Crystal record: Bi4Sn3GeO14 (R-3m)

This crystal was built from Bi2Sn2O7 (Fd-3m) by replacing 25% of the Sn by Ge in an ordered pattern.

The geometry is from PBE (VASP, 520 eV cutoff) under symmetry constraints. Values from the machine-learned potential SevenNet-l3i5+D3(BJ) follow a separate relaxation.

Computing times, on virtual CPUs of a shared server
Method | k-points | One run
PBE (VASP) | 3×3×3 | 5.7 min on 1 CPU
SevenNet-l3i5+D3(BJ) | n/a | 1.9 s on 1 CPU
One run is the wall time to compute the 22-atom cell from scratch, at fixed geometry with those k-points, plus any analysis of its bands, orbitals and charges, which differs between methods.

A machine-learned potential finds that this structure, once disturbed, distorts and gains at least 21 meV per atom. Spin-orbit coupling is left out of the properties listed below, though the crystal holds Bi.

Property | Method and value
Band gap (eV) | PBE gives 2.66
Formation energy (eV/atom) | PBE gives −1.467, SevenNet-l3i5+D3(BJ) gives −1.573
Volume per atom (Å³) | PBE gives 13.67, SevenNet-l3i5+D3(BJ) gives 13.42
Bulk modulus (GPa) | SevenNet-l3i5+D3(BJ) gives 174
Harmonic-mean electron mass (m_e) | PBE gives 0.401
Harmonic-mean hole mass (m_e) | PBE gives 2.49

In PBE the gap is indirect; the valence edge is mainly O p and Bi s; the conduction edge is mainly Bi p and O s.

At 0 K, SevenNet-l3i5+D3(BJ) finds it unstable, with imaginary vibration at the zone centre (down to 74i cm⁻¹).

{"space_group": "R-3m (No. 166, hexagonal axes)", "abc_angstrom": [7.521, 7.521, 18.42], "angles": [90, 90, 120], "sites": [["O", "6c", 0, 0, 0.1256], ["O", "18h", 0.0766, 0.5383, 0.1112], ["O", "18h", 0.39, 0.195, 0.0305], ["Ge", "3b", 0, 0, 0.5], ["Sn", "9e", 0, 0.5, 0], ["Bi", "3a", 0, 0, 0], ["Bi", "9d", 0, 0.5, 0.5]]}